Computed properties of HgCd2SnS4 (Cmmm)

HgCd2SnS4 was modelled from MgPb2SnS4 (Cmmm; itself made from PbS by substitution) by replacing Mg by Hg, then replacing Pb by Cd.

r2SCAN: meta-GGA DFT (VASP), gave the structure
PBEsol: plane-wave DFT (VASP), relaxed for itself
PET-MAD-S 1.6: machine-learned potential, relaxed for itself

Computing times, on virtual CPUs of a shared AMD EPYC server
Method | k-points | One run
r2SCAN (VASP) | 6×6×10 | not given
r2SCAN (GPAW) | 6×6×10 | 5.5 min on 8 CPUs
PBEsol (VASP) | 6×6×10 | not given
SCAN (VASP) | 6×6×10 | not given
TASK (VASP) | 6×6×10 | not given
HSE06 (VASP) | 6×6×8 | not given
PET-MAD-S 1.6 | n/a | under 1 s on 1 CPU
One run is the wall time to compute the 8-atom cell from scratch, at fixed geometry with those k-points, plus any analysis of its bands, orbitals and charges, which differs between methods. HSE06 (VASP) takes its exact exchange from every second k-point along each axis.

A machine-learned potential finds that this structure, once disturbed, distorts and gains at least 38 meV per atom. The formation energy's elemental references include the S8 molecule. The density of states is a broadened average over interpolated bands, and can be 20% or more from the value at the Fermi level itself.

{"space_group": "Cmmm (No. 65)", "abc_angstrom": [7.827, 11.084, 3.936], "angles": [90, 90, 90], "sites": [["Hg", "2d", 0, 0, 0.5], ["S", "4g", 0.2544, 0, 0], ["S", "4j", 0, 0.2521, 0.5], ["Sn", "2c", 0, 0.5, 0.5], ["Cd", "4e", 0.25, 0.25, 0]]}

Property | Method and value
Formation energy (eV/atom) | r2SCAN gives −0.469, PBEsol gives −0.404, PET-MAD-S 1.6 gives −0.507
Volume per atom (Å³) | r2SCAN gives 21.34, PBEsol gives 20.67, PET-MAD-S 1.6 gives 21.23
Bulk modulus (GPa) | PET-MAD-S 1.6 gives 63
Density of states at E_F (states/eV per atom) | r2SCAN gives 0.21, PBEsol gives 0.23

It has no band gap in r2SCAN. It has none in HSE06 either.

At 0 K, PET-MAD-S 1.6 finds it unstable, with imaginary vibration in a supercell of 64 atoms (down to 67i cm⁻¹).